La2FeO2Te2 (C2/m)

This crystal was built from La2FeO2S2 (C2/m; itself made from La2FeO2Se2 by substitution) by replacing S by Te.

PBEsol: plane-wave DFT (VASP), gave the structure
HSE06: hybrid DFT (VASP), at the PBEsol geometry
MACE-MPA-0: machine-learned potential, relaxed for itself
PBE: plane-wave DFT (Quantum ESPRESSO), at the PBEsol geometry

Computing times, on virtual CPUs of a shared server
Method | k-points | One run
PBEsol (VASP) | 7×7×5 | not given
PBE (Quantum ESPRESSO) | 7×7×5 | 12 min on 12 CPUs
HSE06 (VASP) | 4×4×3 | not given
MACE-MPA-0 | n/a | under 1 s on 1 CPU
One run is the wall time to compute the 7-atom cell from scratch, at fixed geometry with those k-points, plus any analysis of its bands, orbitals and charges, which differs between methods.

Spin-orbit coupling is left out of the properties listed below, though the crystal holds Te. The spins were started parallel, and another order may lie lower.

The crystal is monoclinic (C2/m). Its primitive cell in fractional coordinates:
a, b, c = 6.143, 6.143, 7.555 Å; α, β, γ = 120.71°, 120.71°, 38.69°
O 0.8095 0.8095 0.9247
O 0.1905 0.1905 0.0753
Te 0.4413 0.4413 0.682
Te 0.5587 0.5587 0.318
Fe 0 0 0
La 0.1975 0.1975 0.7626
La 0.8025 0.8025 0.2374

La has 3 O at 2.37 to 2.41 Å; Fe has 2 O at 1.96 and 4 Te at 2.93 Å.

Property | Method and value
Band gap (eV) | PBEsol gives 0.20, HSE06 gives 1.68, PBE gives 0.39
Formation energy (eV/atom) | PBEsol gives −2.036
Spin moment per atom (μB) | PBEsol gives 0.57, HSE06 gives 0.57, PBE gives 0.57
Volume per atom (Å³) | PBEsol gives 21.40, MACE-MPA-0 gives 22.62
Bulk modulus (GPa) | MACE-MPA-0 gives 69

The PBEsol gap is so narrow that the bands may be crossed or inverted.

At 0 K, MACE-MPA-0 finds no imaginary vibration in a supercell of 56 atoms.